Computed properties of Ni2Pd2Au3In2 (P1)

Ni2Pd2Au3In2 was built from Pd4Au3In2 (C2/m) by replacing 50% of the Pd by Ni in an ordered pattern, then rearranging the Pd and Ni atoms into a pattern of space group P1.

Method
We optimised the atoms and lattice with plane-wave r2SCAN in our DFT code. We then ran the hybrid HSE06 (our DFT code) on the result. For comparison we relaxed it with PBEsol (our DFT code).

Computing times, on virtual CPUs of a shared AMD EPYC server
Method | k-points | One run
r2SCAN (our DFT code) | 7×4×4 | 4.6 min on 2 CPUs
r2SCAN (VASP) | 7×4×4 | not given
PBEsol (our DFT code) | 7×4×4 | 2.4 min on 2 CPUs
r2SCAN+rVV10 (our DFT code) | 7×4×4 | 2.5 min on 2 CPUs
HSE06 (our DFT code) | 7×4×4 | 2.8 min on 12 CPUs
HSEsol+SOC (our DFT code) | 7×4×4 | 19 min on 16 CPUs
One run is the wall time to compute the 18-atom cell from scratch, at fixed geometry with those k-points, plus any analysis of its bands, orbitals and charges, which differs between methods.

The properties listed below are for a state with no moment on Ni. HSE06 tends to make a metal's bands too wide and its moments too large, so a GGA is often nearer to measurement. The density of states is a broadened average over interpolated bands, and can be 20% or more from the value at the Fermi level itself.

Structure
The crystal is triclinic (P1). Its primitive cell in POSCAR format:
Ni2Pd2Au3In2
1.0
-4.1675 2.0696 -0.0155
4.1719 6.2177 0.0316
-2.6002 -2.0891 -8.2856
Pd Ni In Au
4 4 4 6
Direct
0.1535 0.8375 0.6752
0.6641 0.3393 0.6739
0.5504 0.1143 0.8958
0.9529 0.3847 0.1071
0.8317 0.1623 0.3292
0.3407 0.6659 0.329
0.057 0.6107 0.8919
0.4451 0.8922 0.1129
0.8998 0.7732 0.2184
0.3934 0.2761 0.2231
0.107 0.227 0.7801
0.5984 0.727 0.7871
0.992 0.988 0.0129
0.5019 0.5218 0.0082
0.7118 0.9451 0.55
0.2153 0.4483 0.5583
0.2856 0.0472 0.4282
0.7862 0.5501 0.4374

Stability
In r2SCAN another ordering, of space group P-1, lies 6 meV/atom lower.

Properties
Formation energy (eV/atom): r2SCAN gives −0.204, PBEsol gives −0.208
Volume per atom (Å³): r2SCAN gives 15.87, PBEsol gives 15.54
Density of states within 0.4 eV of E_F (states/eV per atom): r2SCAN gives 0.49, HSE06 gives 0.30, PBEsol gives 0.52

It has no band gap in r2SCAN. It has none in HSE06 or HSEsol+SOC either.